Hexagonal BaCaAsH from first principles

BaCaAsH was modelled from BaCaPH (P63mc) by replacing P by As.

We optimised the atoms and lattice with plane-wave r2SCAN in VASP, keeping the symmetry. We then ran G0W0@HSE06 (VASP) on the result. For comparison we relaxed it with PBEsol (VASP).

Computing times, on virtual CPUs of a shared Intel Xeon server
Method | k-points | One run
r2SCAN (VASP) | 6×6×3 | 3.6 min on 1 CPU
PBEsol (VASP) | 6×6×3 | 1.7 min on 1 CPU
HLE17 (VASP) | 6×6×3 | 24 min on 1 CPU
LAK (VASP) | 6×6×3 | 3.3 min on 2 CPUs
DD-RSH-CAM (VASP) | 4×4×2 | 5.5 min on 6 CPUs
HSE06 (VASP) | 4×4×2 | 2.3 min on 16 CPUs
G0W0@HSE06 (VASP) | 4×4×2 | 35 min on 16 CPUs
evGW0@PBEsol (VASP) | 4×4×2 | 26 min on 16 CPUs
One run is the wall time to compute the 8-atom cell from scratch, at fixed geometry with those k-points, plus any analysis of its bands, orbitals and charges, which differs between methods. One run of DD-RSH-CAM (VASP) leaves out the run for its permittivity. Semilocal runs correct the energies, forces and stresses of HSE06 (VASP) for a coarse k-mesh, and a single run's time leaves them out.

The G0W0@HSE06 gap is rough, as its basis and k-mesh aren't fully converged.

data_BaCaAsH
_symmetry_space_group_name_H-M 'P63mc'
_symmetry_Int_Tables_number 186
_cell_length_a 4.858
_cell_length_b 4.858
_cell_length_c 11.124
_cell_angle_alpha 90
_cell_angle_beta 90
_cell_angle_gamma 120
loop_
_atom_site_label
_atom_site_fract_x
_atom_site_fract_y
_atom_site_fract_z
H1 0 0 0.4507
As1 0.6667 0.3333 0.1849
Ca1 0 0 0.2459
Ba1 0.3333 0.6667 0.0013

Ba has 3 H at 2.86 Å; Ca has 3 As at 2.89 and 1 H at 2.28 Å.

Band gap (eV): r2SCAN gives 1.99, G0W0@HSE06 gives 2.90, PBEsol gives 1.64
Formation energy (eV/atom): r2SCAN gives −1.096, PBEsol gives −0.916
Volume per atom (Å³): r2SCAN gives 28.42, PBEsol gives 27.10
Bulk modulus (GPa): r2SCAN gives 32, PBEsol gives 33
Harmonic-mean electron mass (m_e): r2SCAN gives 1.097, PBEsol gives 1.512
Harmonic-mean hole mass (m_e): PBEsol gives 1.40

In r2SCAN the gap is nearly direct; the valence edge is mainly As p; the conduction edge is mainly Ba d and Ca d. The self-consistent evGW0@PBEsol in the program VASP gives a band gap of 2.73 eV.

At 0 K, PBEsol finds no imaginary vibration at the zone centre.